Crystal record: ZrNbWN3 (P-3m1)

ZrNbWN3 was derived from ZrNbMoN3 (P-3m1; itself made from ZrN by substitution) by replacing Mo by W.

Our DFT code relaxed the cell in r2SCAN, with our DFT code's soft PAW datasets, plane waves to 500 eV, Gaussian smearing of 0.1 eV. A copy was also relaxed with PBEsol (our DFT code).

Computing times, on virtual CPUs of a shared AMD EPYC server
Method | k-points | One run
r2SCAN (our DFT code) | 12×12×2 | 40 s on 1 CPU
PBEsol (our DFT code) | 12×12×2 | 29 s on 1 CPU
MS-PBEl (VASP) | 12×12×2 | not given
r2SCAN+rVV10 (VASP) | 12×12×2 | not given
HSE06 (our DFT code) | 11×11×2 | 59 s on 4 CPUs
One run is the wall time to compute the 12-atom cell from scratch, at fixed geometry with those k-points, plus any analysis of its bands, orbitals and charges, which differs between methods.

The resistivity is only the part that phonons cause in a perfect, ordered crystal, by the Boltzmann equation with harmonic phonons and no thermal expansion. In tests, half of 74 compounds measured 1.1 to 2 times r2SCAN's value, or 1.2 to 2.1 times PBEsol's, in part from their defects. A quarter measured more, carbides often several times as much, and a few about a third less than was computed. Spin-orbit coupling is left out, and can matter with W: in tests with Ta, W, Re, Ir and Pt, leaving it out put the resistivity 4 to 36% low. With a mean free path under about 3 nm a real metal's resistivity begins to saturate. That is left out, and may be why PBEsol puts titanium's and vanadium's about 25% high. Vanadium's is 60% high in r2SCAN, which makes its coupling too strong. The mean over directions is the inverse of the mean conductivity, and is near a polycrystal's value.

The crystal is trigonal (P-3m1). Its primitive cell in extended XYZ format, in Å:
12
Lattice="2.9888 0 0 -1.4944 2.5884 0 0 0 16.8758" pbc="T T T"
N 0 0 0
N 0 0 2.73
N 0 0 5.804
N 0 0 8.438
N 0 0 11.072
N 0 0 14.145
Zr 1.494 0.863 4.199
Zr 0 1.726 12.676
Nb 0 1.726 1.394
Nb 1.494 0.863 15.481
W 0 1.726 7.027
W 1.494 0.863 9.849

Property | Method and value
Formation energy (eV/atom) | r2SCAN gives −1.043, PBEsol gives −1.088
Volume per atom (Å³) | r2SCAN gives 10.88, PBEsol gives 10.67
Resistivity from phonons at 300 K (mean over directions), in μΩ cm | r2SCAN gives 74.8, PBEsol gives 59.6
Bulk modulus (GPa) | PBEsol gives 324

It has no band gap in r2SCAN, and the states at the Fermi level are mainly Zr d and W d. It has none in HSE06 either.

At 0 K, r2SCAN finds no imaginary vibration in a supercell of 600 atoms, though the machine-learned potential SevenNet-l3i5 finds it unstable, with imaginary vibration at the zone centre (down to 227i cm⁻¹).